HfVPt2 (Imma)

HfVPt2 was built from TaPd (P4/nmm) by replacing Ta by Hf, then replacing Pd by Pt, then replacing 50% of the Hf by V in an ordered pattern.

How was it computed?
Our DFT code relaxed the cell in r2SCAN, with our DFT code's soft PAW datasets, plane waves to 500 eV, Gaussian smearing of 0.1 eV. A copy was also relaxed with the hybrid HSE06 (our DFT code), PBEsol (our DFT code) and the machine-learned potential PET-OMAD-S.

Computing times, on virtual CPUs of a shared AMD EPYC server
Method | k-points | One run
r2SCAN (our DFT code) | 8×8×8 | 1.8 min on 1 CPU
r2SCAN (VASP) | 8×8×8 | not given
PBEsol (our DFT code) | 8×8×8 | 79 s on 1 CPU
OFR2 (VASP) | 8×8×8 | not given
r2SCAN+SOC (our DFT code) | 8×8×8 | 1.9 min on 4 CPUs
HSE06 (our DFT code) | 7×7×7 | 58 s on 8 CPUs
PET-OMAD-S | n/a | under 1 s on 1 CPU
One run is the wall time to compute the 8-atom cell from scratch, at fixed geometry with those k-points, plus any analysis of its bands, orbitals and charges, which differs between methods.

HSE06 tends to make a metal's bands too wide and its moments too large, so a GGA is often nearer to measurement. The density of states is a broadened average over interpolated bands, and can be 20% or more from the value at the Fermi level itself.

Where are the atoms?
The crystal is orthorhombic (Imma). Its primitive cell in extended XYZ format, in Å:
8
Lattice="-3.3586 3.3586 0 -3.3473 -3.3473 0 3.353 -0.0056 5.8518" pbc="T T T"
Pt 1.676 -0.003 3.817
Pt -1.676 0.003 3.717
Pt -3.35 -1.671 2.034
Pt -3.356 1.682 2.134
Hf -5.029 0.008 0.9
Hf -0.003 1.676 4.952
V -1.676 0.003 0.865
V 0.003 -1.676 4.987

What is known of its stability?
At 0 K, r2SCAN finds it unstable, with imaginary vibration at the zone centre (down to 32i cm⁻¹).

What does the calculation predict?
Property | r2SCAN | HSE06 | PBEsol | PET-OMAD-S
Formation energy (eV/atom) | −0.640 | −0.667 | −0.581 | −0.589
Volume per atom (Å³) | 16.45 | 16.35 | 16.10 | 16.03
Bulk modulus (GPa) | n/a | n/a | n/a | 190
Density of states within 0.4 eV of E_F (states/eV per atom) | 0.73 | 0.55 | 0.76 | n/a

It has no band gap in r2SCAN, and the states at the Fermi level are mainly V d and Pt d. It has none in HSE06 either.